Relaxed structures: Cd3SSeTe

One point defect at a time was put into Cd3SSeTe: Se vacancy; Te vacancy; Se interstitial. The perfect cell has 24 atoms. Its lattice was held, and the atoms relaxed.

A neutral Se vacancy in Cd3SSeTe (P3m1), 24-atom cell, relaxed in PBEsol (VASP):
{"group": "P3m1", "cell": {"a": 8.672, "c": 10.664}, "sites": [["Cd", "1a", 0, 0, 0.2167], ["Cd", "1b", "1/3", "2/3", 0.6988], ["Cd", "1c", "2/3", "1/3", 0.9839], ["Cd", "3d", 0.1657, 0.3315, 0.005], ["Cd", "3d", 0.3279, 0.164, 0.6793], ["Cd", "3d", 0.5059, 0.0118, 0.3371], ["S", "1c", "2/3", "1/3", 0.7446], ["S", "3d", 0.1638, 0.3275, 0.7661], ["Se", "3d", 0.5028, 0.0055, 0.0831], ["Te", "1b", "1/3", "2/3", 0.4351], ["Te", "3d", 0.2951, 0.1475, 0.4122]]}

A neutral Te vacancy in Cd3SSeTe (P3m1), 24-atom cell, relaxed in PBEsol (VASP):
{"group": "P3m1", "cell": {"a": 8.672, "c": 10.664}, "sites": [["Cd", "1a", 0, 0, 0.731], ["Cd", "1b", "1/3", "2/3", 0.0053], ["Cd", "1c", "2/3", "1/3", 0.3341], ["Cd", "3d", 0.0097, 0.5048, 0.6735], ["Cd", "3d", 0.1241, 0.2483, 0.3251], ["Cd", "3d", 0.3378, 0.1689, 0.9892], ["S", "1b", "1/3", "2/3", 0.7617], ["S", "3d", 0.3354, 0.1677, 0.7477], ["Se", "1c", "2/3", "1/3", 0.0776], ["Se", "3d", 0.1631, 0.3262, 0.0759], ["Te", "3d", 0.0188, 0.5094, 0.4102]]}

A neutral Se interstitial in Cd3SSeTe (P3m1), 24-atom cell, relaxed in PBEsol (VASP):
25
Lattice="0 -7.5103 4.3361 0 7.5103 4.3361 -10.6639 0 0" pbc="T T T"
Te -4.674 1.084 2.023
Cd -0.099 -3.761 2.194
Se -0.842 -1.234 2.186
Cd -0.187 3.768 2.198
S -8.244 -3.694 2.328
Cd -7.465 1.457 2.283
Cd -3.496 -1.367 2.392
Se -5.864 4.225 3.44
Cd -3.279 2.089 4.147
Cd -0.088 -7.46 4.339
Cd -3.54 -4.953 4.339
Cd -10.407 -0.077 4.266
Te -3.539 4.881 4.294
S -8.235 -7.254 4.429
Se -0.963 -4.982 4.351
S -7.933 0.04 4.377
Se -0.689 2.359 4.359
Cd -7.496 -2.509 4.471
Te -4.679 -2.473 4.553
Cd -7.685 5.367 4.736
Se -0.733 -1.167 6.431
Cd -3.351 -0.945 6.449
Te -4.671 1.439 6.442
S -8.351 -3.706 6.506
Cd -7.474 1.347 6.532
